Relaxed structures: CrCoCu

Films of CrCoCu with (100) faces were cut to different thicknesses. Each has the bulk's composition, and bare surfaces. Indices refer to the conventional cell of the ordered crystal (Imm2). The in-plane lattice was held at the bulk's, and all atoms relaxed.

The (100) surface of CrCoCu (Imm2), 3.7 Å film, relaxed in PBEsol (Quantum ESPRESSO) (doubtful):
9
Lattice="3.4958 0 0 0 7.4031 0 0 0 15.4798" pbc="T T F"
Cu 1.748 6.176 6.438
Co 1.748 1.162 6.627
Cr 1.748 3.728 6.812
Cr 0 0.031 7.74
Cu 0 2.364 7.74
Co 0 5.086 7.74
Cr 1.748 3.728 8.668
Co 1.748 1.162 8.853
Cu 1.748 6.176 9.042

The (100) surface of CrCoCu (Imm2), 5.0 Å film, relaxed in PBEsol (Quantum ESPRESSO) (doubtful):
12
Lattice="3.4958 0 0 0 7.4031 0 0 0 16.7197" pbc="T T F"
Cu 1.748 6.22 6.313
Co 1.748 1.256 6.794
Cr 1.748 3.742 6.893
Co 0 4.901 7.509
Cr 0 7.392 7.59
Cu 0 2.4 7.896
Cu 1.748 6.101 8.824
Cr 1.748 3.69 9.13
Co 1.748 1.2 9.211
Cr 0 0.04 9.827
Co 0 4.958 9.925
Cu 0 2.518 10.407

The (100) surface of CrCoCu (Imm2), 6.2 Å film, relaxed in PBEsol (Quantum ESPRESSO) (doubtful):
15
Lattice="3.4958 0 0 0 7.4031 0 0 0 17.9596" pbc="T T F"
Cu 1.748 6.21 6.418
Co 1.748 1.191 6.682
Cr 1.748 3.805 6.757
Cr 0 0.026 7.645
Co 0 4.921 7.617
Cu 0 2.439 7.716
Co 1.748 1.153 8.98
Cr 1.748 3.674 8.98
Cu 1.748 6.109 8.98
Cu 0 2.439 10.244
Cr 0 0.026 10.315
Co 0 4.921 10.343
Cr 1.748 3.805 11.202
Co 1.748 1.191 11.278
Cu 1.748 6.21 11.542
